Crystal record: SnAs2S4 (Pnma)

This crystal was built from PbAs2S4 (Pnma) by replacing Pb by Sn.

GPAW relaxed the cell in PBE, with GPAW's PBE PAW data sets, plane waves to 550 eV, Gaussian smearing of 0.02 eV. That geometry also served for the hybrid HSE06 (VASP). A copy was also relaxed with the machine-learned potential PET-MAD-S 1.6.

Computing times, on virtual CPUs of a shared server
Method | k-points | One run
PBE (GPAW) | 2×5×1 | 8.2 min on 4 CPUs
r2SCAN (VASP) | 2×5×1 | not given
HSE06 (VASP) | 1×3×1 | not given
PET-MAD-S 1.6 | n/a | under 1 s on 1 CPU
One run is the wall time to compute the 28-atom cell from scratch, at fixed geometry with those k-points, plus any analysis of its bands, orbitals and charges, which differs between methods.

The HSE06 k-mesh misses a band edge, which was reached by a step of 0.19 eV along the PBE bands. The formation energy's elemental references include the S8 molecule.

data_SnAs2S4
_symmetry_space_group_name_H-M 'Pnma'
_symmetry_Int_Tables_number 62
_cell_length_a 9.558
_cell_length_b 3.725
_cell_length_c 18.444
_cell_angle_alpha 90
_cell_angle_beta 90
_cell_angle_gamma 90
loop_
_atom_site_label
_atom_site_fract_x
_atom_site_fract_y
_atom_site_fract_z
S1 0.3039 0.25 0.0457
S2 0.0086 0.25 0.9184
S3 0.1548 0.25 0.3527
S4 0.1267 0.25 0.7175
As1 0.3436 0.25 0.4897
As2 0.0068 0.75 0.386
Sn1 0.1786 0.25 0.1794

Band gap (eV): PBE gives 0.70, HSE06 gives 1.26
Formation energy (eV/atom): PBE gives −0.206, PET-MAD-S 1.6 gives −0.233
Volume per atom (Å³): PBE gives 23.46, PET-MAD-S 1.6 gives 23.92
Bulk modulus (GPa): PET-MAD-S 1.6 gives 16

In PBE the gap is indirect; the valence edge is mainly S p and Sn s; the conduction edge is mainly As p and S s.

At 0 K, PET-MAD-S 1.6 finds it unstable, with imaginary vibration in a supercell of 56 atoms (down to 47i cm⁻¹).